Relaxed structures: HfTiN

Films of HfTiN with (001) faces were cut to different thicknesses. Each has the bulk's composition, and bare surfaces. Indices refer to the conventional cell of the ordered crystal (C2/m). The in-plane lattice was held at the bulk's, and all atoms relaxed.

The (001) surface of HfTiN (C2/m), 4.8 Å film, relaxed in r2SCAN:
6
Lattice="3.1328 0 0 -1.5664 5.5456 0 0 0 16.0487" pbc="T T F"
Hf 1.566 2.722 6.707
N 0 1.247 6.754
Ti 0 5.407 7.132
Ti 0 1.447 8.917
N 1.566 0.061 9.295
Hf 1.566 4.131 9.341

The (001) surface of HfTiN (C2/m), 4.8 Å film, relaxed in PBEsol:
6
Lattice="3.1292 0 0 -1.5646 5.3934 0 0 0 16.0487" pbc="T T F"
N 0 1.199 6.743
Hf 1.565 2.652 6.682
Ti 0 5.244 7.165
Ti 0 1.421 8.884
N 1.565 0.074 9.305
Hf 1.565 4.014 9.366

The (001) surface of HfTiN (C2/m), 9.7 Å film, relaxed in r2SCAN:
12
Lattice="3.1328 0 0 -1.5664 5.5456 0 0 0 20.8985" pbc="T T F"
Hf 1.566 2.897 6.71
N 0 1.416 6.869
Ti 1.566 0.05 7.199
Ti 0 1.653 9.05
N 1.566 0.229 9.241
Hf 1.566 4.191 9.457
Hf 1.566 0.544 11.442
N 1.566 4.505 11.657
Ti 0 3.081 11.848
Ti 1.566 4.685 13.7
N 0 3.319 14.03
Hf 1.566 1.838 14.188

The (001) surface of HfTiN (C2/m), 9.7 Å film, relaxed in PBEsol:
12
Lattice="3.1292 0 0 -1.5646 5.3934 0 0 0 20.8985" pbc="T T F"
Hf 1.565 2.751 6.661
N 0 1.292 6.833
Ti 0 5.351 7.216
Ti 0 1.567 8.979
N 1.565 0.184 9.24
Hf 1.565 4.03 9.498
Hf 1.565 0.575 11.4
N 1.565 4.421 11.659
Ti 0 3.038 11.919
Ti 1.565 4.647 13.683
N 0 3.313 14.065
Hf 1.565 1.854 14.237

The (001) surface of HfTiN (C2/m), 14.5 Å film, relaxed in r2SCAN:
18
Lattice="3.1328 0 0 -1.5664 5.5456 0 0 0 25.7483" pbc="T T F"
Hf 1.566 3.002 6.736
N 0 1.517 6.881
Ti 1.566 0.153 7.217
Ti 0 1.753 9.044
N 1.566 0.332 9.261
Hf 1.566 4.292 9.493
Hf 1.566 0.684 11.429
N 1.566 4.643 11.707
Ti 0 3.26 11.949
Ti 1.566 4.902 13.799
N 0 3.518 14.041
Hf 1.566 1.932 14.32
Hf 0 3.87 16.255
N 1.566 2.285 16.488
Ti 0 0.863 16.704
Ti 1.566 2.463 18.531
N 0 1.099 18.867
Hf 0 5.159 19.012

The (001) surface of HfTiN (C2/m), 14.5 Å film, relaxed in PBEsol:
18
Lattice="3.1292 0 0 -1.5646 5.3934 0 0 0 25.7483" pbc="T T F"
Hf 1.565 2.774 6.673
N 0 1.31 6.829
Ti 0 5.37 7.22
Ti 0 1.591 8.961
N 1.565 0.206 9.245
Hf 1.565 4.057 9.522
Hf 1.565 0.641 11.382
N 1.565 4.484 11.692
Ti 0 3.133 12.003
Ti 1.565 4.804 13.745
N 0 3.454 14.056
Hf 1.565 1.903 14.366
Hf 0 3.881 16.226
N 1.565 2.338 16.503
Ti 0 0.953 16.787
Ti 1.565 2.567 18.529
N 0 1.234 18.919
Hf 0 5.164 19.075

The (001) surface of HfTiN (C2/m), 19.4 Å film, relaxed in r2SCAN:
24
Lattice="3.1328 0 0 -1.5664 5.5456 0 0 0 30.5981" pbc="T T F"
Hf 1.566 3.106 6.757
N 0 1.622 6.903
Ti 1.566 0.256 7.239
Ti 0 1.856 9.068
N 1.566 0.436 9.281
Hf 1.566 4.395 9.513
Hf 1.566 0.789 11.451
N 1.566 4.744 11.72
Ti 0 3.354 11.967
Ti 1.566 5.002 13.79
N 0 3.622 14.059
Hf 1.566 2.036 14.354
Hf 0 4.007 16.244
N 1.566 2.421 16.539
Ti 0 1.041 16.808
Ti 1.566 2.689 18.631
N 0 1.299 18.878
Hf 0 5.254 19.147
Hf 0 1.647 21.085
N 1.566 0.061 21.317
Ti 1.566 4.186 21.53
Ti 1.566 0.241 23.359
N 1.566 4.421 23.695
Hf 0 2.937 23.841

The (001) surface of HfTiN (C2/m), 19.4 Å film, relaxed in PBEsol:
24
Lattice="3.1292 0 0 -1.5646 5.3934 0 0 0 30.5981" pbc="T T F"
Hf 1.565 2.777 6.673
N 0 1.314 6.829
Ti 0 5.373 7.222
Ti 0 1.596 8.96
N 1.565 0.211 9.246
Hf 1.565 4.061 9.525
Hf 1.565 0.654 11.382
N 1.565 4.494 11.689
Ti 0 3.139 12.01
Ti 1.565 4.825 13.726
N 0 3.472 14.059
Hf 1.565 1.928 14.392
Hf 0 3.949 16.206
N 1.565 2.405 16.539
Ti 0 1.052 16.872
Ti 1.565 2.738 18.588
N 0 1.383 18.909
Hf 0 5.223 19.217
Hf 0 1.816 21.073
N 1.565 0.273 21.352
Ti 1.565 4.281 21.638
Ti 1.565 0.504 23.376
N 1.565 4.563 23.769
Hf 0 3.1 23.925
